TaTi5Rh2 (P-4m2)

TaTi5Rh2 was derived from TaV5Rh2 (P-4m2) by replacing V by Ti.

We optimised the atoms and lattice with plane-wave r2SCAN in our DFT code, keeping the symmetry. We then ran the hybrid HSE06 (our DFT code) and the hybrid HSE03+SOC (our DFT code) on the result. For comparison we relaxed it with PBEsol (our DFT code).

Computing times, on virtual CPUs of a shared Intel Xeon server
Method | k-points | One run
r2SCAN (our DFT code) | 7×7×7 | 74 s on 1 CPU
r2SCAN (GPAW) | 7×7×7 | not given
PBEsol (our DFT code) | 7×7×7 | 51 s on 1 CPU
OFR2 (VASP) | 7×7×7 | not given
r2SCAN+SOC (our DFT code) | 7×7×7 | 2.6 min on 2 CPUs
HSE06 (our DFT code) | 6×6×6 | 2.4 min on 4 CPUs
HSE03+SOC (our DFT code) | 6×6×6 | 4.3 min on 16 CPUs
One run is the wall time to compute the 8-atom cell from scratch, at fixed geometry with those k-points, plus any analysis of its bands, orbitals and charges, which differs between methods.

HSE06 tends to make a metal's bands too wide and its moments too large, so a GGA is often nearer to measurement. HSE03+SOC tends to make a metal's bands too wide and its moments too large, so a GGA is often nearer to measurement. HSE03 is the screened hybrid HSE with about the range that was first printed for it, which is shorter than HSE06's. The density of states is a broadened average over interpolated bands, and can be 20% or more from the value at the Fermi level itself.

The crystal is tetragonal (P-4m2). Its primitive cell in JSON:
{"lattice_angstrom": [[5.031, 0.0, 0.0], [0.0, 5.031, 0.0], [0.0, 0.0, 5.0089]], "species": ["Ti", "Ti", "Ti", "Ti", "Ti", "Rh", "Rh", "Ta"], "fractional": [[0.0, 0.0, 0.5], [0.2491, 0.5, 0.252], [0.5, 0.7509, 0.748], [0.7509, 0.5, 0.252], [0.5, 0.2491, 0.748], [0.0, 0.5, 0.7539], [0.5, 0.0, 0.2461], [0.0, 0.0, 0.0]]}

Property | Method and value
Formation energy (eV/atom) | r2SCAN gives −0.428, PBEsol gives −0.424
Volume per atom (Å³) | r2SCAN gives 15.85, PBEsol gives 15.45
Bulk modulus (GPa) | PBEsol gives 175
Density of states at E_F (states/eV per atom) | r2SCAN gives 1.22, HSE06 gives 0.93, PBEsol gives 1.31, HSE03+SOC gives 1.05
Highest phonon at Γ (cm⁻¹) | PBEsol gives 318

It has no band gap in r2SCAN, and the states at the Fermi level are mainly Ti d. It has none in HSE06 or HSE03+SOC either.

At 0 K, PBEsol finds an imaginary vibration in a supercell of 216 atoms, which may only come from too few k-points.